Monoclinic HAlSeO5 from first principles

HAlSeO5 was modelled from HAlSO5 (C2/c) by replacing S by Se.

How was it computed?
The geometry is from HSE06 (VASP, 520 eV cutoff) under symmetry constraints. Values from r2SCAN (VASP) and the machine-learned potential MACE-MPA-0 follow a separate relaxation.

Computing times, on virtual CPUs of a shared Intel Xeon server
Method | k-points | One run
HSE06 (VASP) | 3×3×2 | 6.9 min on 6 CPUs
r2SCAN (VASP) | 5×5×4 | 4.9 min on 1 CPU
mBJ (VASP) | 5×5×4 | 6.3 min on 1 CPU
HLE17 (VASP) | 5×5×4 | 7.2 min on 1 CPU
DSH (VASP) | 3×3×2 | 5.7 min on 6 CPUs
HSE06+BSE (VASP) | 6×6×5 | 27 min on 16 CPUs
MACE-MPA-0 | n/a | 1 s on 1 CPU
One run is the wall time to compute the 16-atom cell from scratch, at fixed geometry with those k-points, plus any analysis of its bands, orbitals and charges, which differs between methods. One run of DSH (VASP) leaves out the run for its permittivity. Semilocal runs correct the energies, forces and stresses of HSE06 (VASP) for a coarse k-mesh, and a single run's time leaves them out. The time of a method with +BSE in its name includes its semilocal bands and screening, but not the run whose gap it borrows.

The HSE06 k-mesh is coarse, which can put its gap about 0.05 eV off.

Where are the atoms?
The crystal is monoclinic (C2/c). Its primitive cell in fractional coordinates:
a, b, c = 5.211, 5.211, 7.158 Å; α, β, γ = 110.07°, 110.07°, 90.26°
H 0.7944 0.2056 0.75
H 0.2056 0.7944 0.25
O 0.9254 0.0746 0.75
O 0.0746 0.9254 0.25
O 0.7439 0.2417 0.0588
O 0.2561 0.7583 0.9412
O 0.7583 0.2561 0.4412
O 0.2417 0.7439 0.5588
O 0.6866 0.7102 0.3465
O 0.3134 0.2898 0.6535
O 0.2898 0.3134 0.1535
O 0.7102 0.6866 0.8465
Al 0 0 0.5
Al 0 0 0
Se 0.3754 0.6246 0.75
Se 0.6246 0.3754 0.25

What does the calculation predict?
Band gap (eV): HSE06 gives 5.37, r2SCAN gives 3.78
Formation energy (eV/atom): HSE06 gives −1.517, r2SCAN gives −1.608, MACE-MPA-0 gives −1.608
Volume per atom (Å³): HSE06 gives 10.61, r2SCAN gives 10.45, MACE-MPA-0 gives 11.27
Bulk modulus (GPa): MACE-MPA-0 gives 63
Harmonic-mean electron mass (m_e): HSE06 gives 0.514, r2SCAN gives 0.560

In HSE06 the gap is indirect; the conduction edge is mainly O p, O s and Se s. The hybrid DSH in the program VASP disagrees on the band gap, giving 7.75 eV. Excitons were added by the Bethe-Salpeter equation (HSE06+BSE, in VASP), on r2SCAN bands moved rigidly to the gap of HSE06. In tests, such excitons' binding energies lay 10 to 90% above those of published calculations. The ions are held still. In a polar crystal their screening weakens the real binding, at times severalfold if it is well under 1 eV. The equation's k-mesh and limited bands can put its refractive index 5% off, or 10% near the absorption edge. HSE06's gap is often 1 to 3 eV too narrow in a wide-gap crystal, and about 1 eV in a thin film, which puts the excitons too low by as much, and an index up to 15% too high. In HSE06+BSE, the lowest direct exciton's binding energy is 1.57 eV and the mean refractive index at 589 nm is 1.74. The binding energy counts from the smallest direct gap, and that exciton is dark or weak.

What is known of its stability?
At 0 K, MACE-MPA-0 finds no imaginary vibration in a supercell of 64 atoms.